Relaxed structures: Al2B2N3P

In Al2B2N3P, every P atom was replaced by As or Sb. Each began in the structure of Al2B2N3P, and the atoms and the lattice relaxed within its symmetry.

Al2B2N3P (Pmm2), unstable to distortion according to a learned potential, relaxed in rev-vdW-DF2 (VASP):
{"group": "Pmm2", "cell": {"a": 3.015, "b": 6.225, "c": 5.348}, "sites": [["Al", "1b", 0, 0.5, 0.9784], ["Al", "1c", 0.5, 0, 0.4845], ["B", "1a", 0, 0, 0.9674], ["B", "1d", 0.5, 0.5, 0.5619], ["N", "1a", 0, 0, 0.6926], ["N", "1c", 0.5, 0, 0.115], ["N", "1d", 0.5, 0.5, 0.8206], ["P", "1b", 0, 0.5, 0.3796]]}

Al2B2N3As (Pmm2), unstable to distortion according to a learned potential, relaxed in rev-vdW-DF2 (VASP):
{"group": "Pmm2", "cell": {"a": 3.077, "b": 6.191, "c": 5.422}, "sites": [["Al", "1b", 0, 0.5, 0.9674], ["Al", "1c", 0.5, 0, 0.4879], ["As", "1b", 0, 0.5, 0.3731], ["B", "1a", 0, 0, 0.9681], ["B", "1d", 0.5, 0.5, 0.5685], ["N", "1a", 0, 0, 0.6958], ["N", "1c", 0.5, 0, 0.1168], ["N", "1d", 0.5, 0.5, 0.8223]]}

Al2B2N3Sb (Pmm2), unstable to distortion according to a learned potential, relaxed in rev-vdW-DF2 (VASP):
{"group": "Pmm2", "cell": {"a": 3.21, "b": 5.814, "c": 5.652}, "sites": [["Al", "1b", 0, 0.5, 0.9237], ["Al", "1c", 0.5, 0, 0.5154], ["B", "1a", 0, 0, 0.9856], ["B", "1d", 0.5, 0.5, 0.5656], ["N", "1a", 0, 0, 0.7234], ["N", "1c", 0.5, 0, 0.1332], ["N", "1d", 0.5, 0.5, 0.8093], ["Sb", "1b", 0, 0.5, 0.3438]]}

Al2B2N3As (Pmm2), held on the lattice of Al2B2N3P, relaxed in rev-vdW-DF2 (VASP):
{"group": "Pmm2", "cell": {"a": 3.015, "b": 6.225, "c": 5.347}, "sites": [["Al", "1b", 0, 0.5, 0.9693], ["Al", "1c", 0.5, 0, 0.486], ["As", "1b", 0, 0.5, 0.3722], ["B", "1a", 0, 0, 0.9699], ["B", "1d", 0.5, 0.5, 0.5683], ["N", "1a", 0, 0, 0.6948], ["N", "1c", 0.5, 0, 0.1166], ["N", "1d", 0.5, 0.5, 0.8229]]}
